Relaxed structures: TiW2Mo4Al

In TiW2Mo4Al, one Mo atom in 16 (next to 1 Al, 3 Ti and 4 W) was replaced by Fe or Ta. All runs used one cell of 32 atoms, in which the atoms and the lattice relaxed.

TiW2Mo4Al (R-3m), relaxed in r2SCAN+SOC:
{"group": "R-3m", "cell": {"a": 4.449, "c": 21.748}, "sites": [["Al", "3a", 0, 0, 0], ["Mo", "6c", 0, 0, 0.1259], ["Mo", "6c", 0, 0, 0.3766], ["Ti", "3b", 0, 0, 0.5], ["W", "6c", 0, 0, 0.2523]]}

TiW2Mo4Al (R-3m), relaxed in HSE06:
{"group": "R-3m", "cell": {"a": 4.432, "c": 21.707}, "sites": [["Al", "3a", 0, 0, 0], ["Mo", "6c", 0, 0, 0.1259], ["Mo", "6c", 0, 0, 0.3768], ["Ti", "3b", 0, 0, 0.5], ["W", "6c", 0, 0, 0.2524]]}

Fe substituting for Mo (next to 1 Al, 3 Ti and 4 W) in TiW2Mo4Al (R-3m), 1 in 16, relaxed in r2SCAN:
{"group": "R3m", "cell": {"a": 8.876, "c": 21.646}, "sites": [["Al", "3a", 0, 0, 0.9946], ["Al", "9b", 0.0007, 0.5003, 0.0003], ["Fe", "3a", 0, 0, 0.8726], ["Mo", "3a", 0, 0, 0.1249], ["Mo", "3a", 0, 0, 0.376], ["Mo", "3a", 0, 0, 0.6241], ["Mo", "9b", 0.0003, 0.5001, 0.8742], ["Mo", "9b", 0.0007, 0.5004, 0.1262], ["Mo", "9b", 0.1668, 0.3336, 0.9565], ["Mo", "9b", 0.1673, 0.3345, 0.71], ["Ti", "3a", 0, 0, 0.5007], ["Ti", "9b", 0.0083, 0.5042, 0.5011], ["W", "3a", 0, 0, 0.2514], ["W", "3a", 0, 0, 0.7482], ["W", "9b", 0.0007, 0.5003, 0.7483], ["W", "9b", 0.1671, 0.3342, 0.5859]]}

Fe substituting for Mo (next to 1 Al, 3 Ti and 4 W) in TiW2Mo4Al (R-3m), 1 in 16, relaxed in PBEsol:
{"group": "R3m", "cell": {"a": 8.824, "c": 21.497}, "sites": [["Al", "3a", 0, 0, 0.9949], ["Al", "9b", 0.0008, 0.5004, 0.0003], ["Fe", "3a", 0, 0, 0.8724], ["Mo", "3a", 0, 0, 0.125], ["Mo", "3a", 0, 0, 0.3762], ["Mo", "3a", 0, 0, 0.624], ["Mo", "9b", 0.0002, 0.5001, 0.8741], ["Mo", "9b", 0.0002, 0.5001, 0.1264], ["Mo", "9b", 0.1667, 0.3334, 0.9564], ["Mo", "9b", 0.1671, 0.3342, 0.71], ["Ti", "3a", 0, 0, 0.5007], ["Ti", "9b", 0.0072, 0.5036, 0.501], ["W", "3a", 0, 0, 0.2513], ["W", "3a", 0, 0, 0.7485], ["W", "9b", 0.0006, 0.5003, 0.7484], ["W", "9b", 0.1671, 0.3343, 0.5857]]}

Fe substituting for Mo (next to 1 Al, 3 Ti and 4 W) in TiW2Mo4Al (R-3m), 1 in 16, relaxed in r2SCAN+SOC:
{"group": "R3m", "cell": {"a": 8.875, "c": 21.647}, "sites": [["Al", "3a", 0, 0, 0.9946], ["Al", "9b", 0.0006, 0.5003, 0.0003], ["Fe", "3a", 0, 0, 0.8726], ["Mo", "3a", 0, 0, 0.125], ["Mo", "3a", 0, 0, 0.3761], ["Mo", "3a", 0, 0, 0.6241], ["Mo", "9b", 0.0003, 0.5002, 0.8742], ["Mo", "9b", 0.0007, 0.5003, 0.1262], ["Mo", "9b", 0.1668, 0.3335, 0.9565], ["Mo", "9b", 0.1673, 0.3346, 0.71], ["Ti", "3a", 0, 0, 0.5007], ["Ti", "9b", 0.0083, 0.5042, 0.5011], ["W", "3a", 0, 0, 0.2514], ["W", "3a", 0, 0, 0.7482], ["W", "9b", 0.0007, 0.5003, 0.7483], ["W", "9b", 0.1671, 0.3343, 0.5858]]}

Fe substituting for Mo (next to 1 Al, 3 Ti and 4 W) in TiW2Mo4Al (R-3m), 1 in 16, relaxed in HSE06:
{"group": "R3m", "cell": {"a": 8.847, "c": 21.601}, "sites": [["Al", "3a", 0, 0, 0.9938], ["Al", "9b", 0.0001, 0.5, 0.0002], ["Fe", "3a", 0, 0, 0.8728], ["Mo", "3a", 0, 0, 0.1249], ["Mo", "3a", 0, 0, 0.376], ["Mo", "3a", 0, 0, 0.624], ["Mo", "9b", 0.0006, 0.5003, 0.874], ["Mo", "9b", 0.0025, 0.5012, 0.1258], ["Mo", "9b", 0.1672, 0.3345, 0.9564], ["Mo", "9b", 0.1677, 0.3354, 0.7105], ["Ti", "3a", 0, 0, 0.5008], ["Ti", "9b", 0.0106, 0.5053, 0.5014], ["W", "3a", 0, 0, 0.2512], ["W", "3a", 0, 0, 0.7476], ["W", "9b", 0.0009, 0.5004, 0.7484], ["W", "9b", 0.1669, 0.3337, 0.5862]]}

Ta substituting for Mo (next to 1 Al, 3 Ti and 4 W) in TiW2Mo4Al (R-3m), 1 in 16, relaxed in r2SCAN:
{"group": "R3m", "cell": {"a": 8.913, "c": 21.784}, "sites": [["Al", "3a", 0, 0, 0.0022], ["Al", "9b", 0.0007, 0.5003, 0.0001], ["Mo", "3a", 0, 0, 0.1262], ["Mo", "3a", 0, 0, 0.3771], ["Mo", "3a", 0, 0, 0.6228], ["Mo", "9b", 0.0002, 0.5001, 0.8741], ["Mo", "9b", 0.0003, 0.5002, 0.3768], ["Mo", "9b", 0.0012, 0.5006, 0.6228], ["Mo", "9b", 0.1679, 0.3358, 0.4593], ["Ta", "3a", 0, 0, 0.8748], ["Ti", "3a", 0, 0, 0.499], ["Ti", "9b", 0.1693, 0.3386, 0.8329], ["W", "3a", 0, 0, 0.2528], ["W", "3a", 0, 0, 0.7466], ["W", "9b", 0.0037, 0.5018, 0.2526], ["W", "9b", 0.1668, 0.3336, 0.0807]]}

Ta substituting for Mo (next to 1 Al, 3 Ti and 4 W) in TiW2Mo4Al (R-3m), 1 in 16, relaxed in PBEsol:
{"group": "R3m", "cell": {"a": 8.859, "c": 21.638}, "sites": [["Al", "3a", 0, 0, 0.0022], ["Al", "9b", 0.0005, 0.5003, 0.0001], ["Mo", "3a", 0, 0, 0.1263], ["Mo", "3a", 0, 0, 0.3771], ["Mo", "3a", 0, 0, 0.6227], ["Mo", "9b", 0.0002, 0.5001, 0.874], ["Mo", "9b", 0.0003, 0.5002, 0.3769], ["Mo", "9b", 0.0011, 0.5005, 0.6229], ["Mo", "9b", 0.1677, 0.3355, 0.4594], ["Ta", "3a", 0, 0, 0.8747], ["Ti", "3a", 0, 0, 0.4991], ["Ti", "9b", 0.169, 0.3381, 0.8329], ["W", "3a", 0, 0, 0.2526], ["W", "3a", 0, 0, 0.7467], ["W", "9b", 0.0034, 0.5017, 0.2525], ["W", "9b", 0.1668, 0.3336, 0.081]]}

Ta substituting for Mo (next to 1 Al, 3 Ti and 4 W) in TiW2Mo4Al (R-3m), 1 in 16, relaxed in r2SCAN+SOC:
{"group": "R3m", "cell": {"a": 8.914, "c": 21.784}, "sites": [["Al", "3a", 0, 0, 0.0021], ["Al", "9b", 0.0007, 0.5004, 0.0001], ["Mo", "3a", 0, 0, 0.1262], ["Mo", "3a", 0, 0, 0.377], ["Mo", "3a", 0, 0, 0.6228], ["Mo", "9b", 0.0002, 0.5001, 0.8741], ["Mo", "9b", 0.0003, 0.5001, 0.3769], ["Mo", "9b", 0.0013, 0.5007, 0.6228], ["Mo", "9b", 0.1679, 0.3359, 0.4593], ["Ta", "3a", 0, 0, 0.8748], ["Ti", "3a", 0, 0, 0.499], ["Ti", "9b", 0.1692, 0.3385, 0.8329], ["W", "3a", 0, 0, 0.2528], ["W", "3a", 0, 0, 0.7465], ["W", "9b", 0.0037, 0.5019, 0.2527], ["W", "9b", 0.1668, 0.3336, 0.0807]]}

Ta substituting for Mo (next to 1 Al, 3 Ti and 4 W) in TiW2Mo4Al (R-3m), 1 in 16, relaxed in HSE06:
{"group": "R3m", "cell": {"a": 8.883, "c": 21.744}, "sites": [["Al", "3a", 0, 0, 0.0023], ["Al", "9b", 0.001, 0.5005, 0.0003], ["Mo", "3a", 0, 0, 0.1262], ["Mo", "3a", 0, 0, 0.3772], ["Mo", "3a", 0, 0, 0.6226], ["Mo", "9b", 0.0001, 0.5001, 0.8742], ["Mo", "9b", 0.0005, 0.5002, 0.3772], ["Mo", "9b", 0.0013, 0.5006, 0.6223], ["Mo", "9b", 0.1681, 0.3363, 0.4593], ["Ta", "3a", 0, 0, 0.8748], ["Ti", "3a", 0, 0, 0.4988], ["Ti", "9b", 0.1698, 0.3396, 0.8329], ["W", "3a", 0, 0, 0.2529], ["W", "3a", 0, 0, 0.7465], ["W", "9b", 0.0045, 0.5022, 0.2528], ["W", "9b", 0.1668, 0.3337, 0.0805]]}
